Relaxed structures: Ta2WMo2C5

Biaxial strain was applied to Ta2WMo2C5 in the (0001) plane. Positive strain is tensile. The atoms and the rest of the lattice relaxed, so that the only stress is the imposed one.

Ta2WMo2C5 (P3m1), +1% biaxial strain in the (0001) plane, relaxed in PBEsol (GPAW):
{"group": "P3m1", "cell": {"a": 2.971, "c": 14.127}, "sites": [["C", "1b", "1/3", "2/3", 0.1025], ["C", "1b", "1/3", "2/3", 0.2983], ["C", "1b", "1/3", "2/3", 0.4921], ["C", "1b", "1/3", "2/3", 0.6996], ["C", "1b", "1/3", "2/3", 0.9074], ["Mo", "1a", 0, 0, 0.2006], ["Mo", "1a", 0, 0, 0.3974], ["Ta", "1a", 0, 0, 0.5983], ["Ta", "1a", 0, 0, 0.8009], ["W", "1a", 0, 0, 0.0028]]}

Ta2WMo2C5 (P3m1), +2% biaxial strain in the (0001) plane, relaxed in PBEsol (GPAW):
{"group": "P3m1", "cell": {"a": 3.0, "c": 14.077}, "sites": [["C", "1b", "1/3", "2/3", 0.1024], ["C", "1b", "1/3", "2/3", 0.2983], ["C", "1b", "1/3", "2/3", 0.4921], ["C", "1b", "1/3", "2/3", 0.6997], ["C", "1b", "1/3", "2/3", 0.9075], ["Mo", "1a", 0, 0, 0.2006], ["Mo", "1a", 0, 0, 0.3975], ["Ta", "1a", 0, 0, 0.5983], ["Ta", "1a", 0, 0, 0.8009], ["W", "1a", 0, 0, 0.0028]]}

Ta2WMo2C5 (P3m1), +3% biaxial strain in the (0001) plane, relaxed in PBEsol (GPAW):
{"group": "P3m1", "cell": {"a": 3.03, "c": 14.029}, "sites": [["C", "1b", "1/3", "2/3", 0.1023], ["C", "1b", "1/3", "2/3", 0.2983], ["C", "1b", "1/3", "2/3", 0.4921], ["C", "1b", "1/3", "2/3", 0.6997], ["C", "1b", "1/3", "2/3", 0.9076], ["Mo", "1a", 0, 0, 0.2006], ["Mo", "1a", 0, 0, 0.3975], ["Ta", "1a", 0, 0, 0.5982], ["Ta", "1a", 0, 0, 0.801], ["W", "1a", 0, 0, 0.0028]]}

Ta2WMo2C5 (P3m1), +3% biaxial strain in the (0001) plane, other dimensions held, relaxed in PBEsol (GPAW):
{"group": "P3m1", "cell": {"a": 3.03, "c": 14.183}, "sites": [["C", "1b", "1/3", "2/3", 0.1023], ["C", "1b", "1/3", "2/3", 0.2982], ["C", "1b", "1/3", "2/3", 0.492], ["C", "1b", "1/3", "2/3", 0.6997], ["C", "1b", "1/3", "2/3", 0.9078], ["Mo", "1a", 0, 0, 0.2005], ["Mo", "1a", 0, 0, 0.3975], ["Ta", "1a", 0, 0, 0.5983], ["Ta", "1a", 0, 0, 0.8009], ["W", "1a", 0, 0, 0.0028]]}
